Relaxed structures: TaSi2

In TaSi2, one Ta atom in 9 was replaced by Zr or Hf. All runs used one cell of 27 atoms, in which the atoms and the lattice relaxed.

Zr substituting for Ta in TaSi2 (P3112), 1 in 9, relaxed in r2SCAN (VASP):
27
Lattice="-2.3959 -4.1609 6.5913 4.8014 -0.0056 6.5913 -2.4047 4.165 6.5907" pbc="T T T"
Ta -1.19 -2.081 4.4
Si 1.151 -0.663 4.401
Si -1.148 0.647 4.427
Si 0.006 -1.319 6.593
Ta -2.402 -0.011 6.597
Ta 2.4 0.002 6.597
Si -0.001 1.32 6.593
Si -1.239 -3.526 8.79
Ta 1.205 -2.085 8.786
Si 3.673 -0.691 8.785
Si -1.115 -0.645 8.788
Si 1.114 0.643 8.788
Ta -1.202 2.084 8.79
Si 1.255 -3.501 10.986
Ta -1.21 -2.076 10.979
Si 1.144 -0.663 10.983
Si -3.656 -0.648 11.013
Si -1.138 0.664 10.983
Ta 1.203 2.076 10.98
Si -0.013 -1.319 13.149
Si 2.413 -2.849 13.154
Ta -2.397 0.009 13.176
Si 0.002 1.327 13.176
Si 2.397 2.831 13.181
Zr 1.2 -2.085 15.38
Si -1.157 -0.635 15.383
Si 1.129 0.684 15.377

Hf substituting for Ta in TaSi2 (P3112), 1 in 9, relaxed in r2SCAN (VASP):
27
Lattice="-2.3939 -4.1551 6.5845 4.7954 -0.0044 6.5845 -2.4006 4.1579 6.5838" pbc="T T T"
Ta -1.189 -2.079 4.396
Si 1.151 -0.66 4.397
Si -1.149 0.649 4.416
Si -2.388 -2.836 6.563
Si 0.006 -1.317 6.585
Ta -2.399 -0.014 6.591
Ta 2.398 0.006 6.594
Si -0.002 1.318 6.585
Si -1.245 -3.516 8.78
Ta 1.203 -2.082 8.777
Si 3.669 -0.682 8.778
Si -1.118 -0.647 8.779
Si 1.117 0.644 8.779
Ta -1.201 2.082 8.781
Si 1.253 -3.497 10.976
Ta -1.211 -2.072 10.967
Si -3.649 -0.651 10.995
Si 1.141 -0.662 10.973
Si -1.136 0.663 10.973
Ta 1.205 2.072 10.964
Si -0.012 -1.321 13.142
Ta -2.394 0.008 13.162
Si 0.004 1.325 13.161
Si 2.394 2.828 13.166
Hf 1.198 -2.082 15.363
Si -1.149 -0.639 15.365
Si 1.129 0.674 15.362

Hf substituting for Ta in TaSi2 (P3112), 1 in 9, relaxed in PBEsol (VASP):
27
Lattice="-2.3845 -4.1373 6.5862 4.7753 -0.0036 6.5862 -2.3898 4.1393 6.5855" pbc="T T T"
Ta -1.185 -2.07 4.396
Si 1.152 -0.662 4.397
Si -1.152 0.652 4.416
Si 0.005 -1.32 6.587
Ta -2.389 -0.014 6.593
Ta 2.388 0.006 6.595
Si -0.002 1.321 6.587
Si -1.233 -3.495 8.783
Ta 1.198 -2.073 8.779
Si 3.644 -0.681 8.78
Si -1.122 -0.649 8.781
Si 1.121 0.646 8.781
Ta -1.195 2.072 8.784
Si 1.241 -3.478 10.978
Ta -1.206 -2.064 10.97
Si -3.627 -0.654 10.998
Si 1.144 -0.663 10.975
Si -1.14 0.663 10.976
Ta 1.2 2.064 10.967
Si -0.011 -1.325 13.146
Si 2.396 -2.819 13.151
Ta -2.384 0.007 13.167
Si 0.004 1.327 13.166
Si 2.385 2.808 13.17
Hf 1.193 -2.073 15.368
Si -1.151 -0.643 15.369
Si 1.133 0.675 15.366
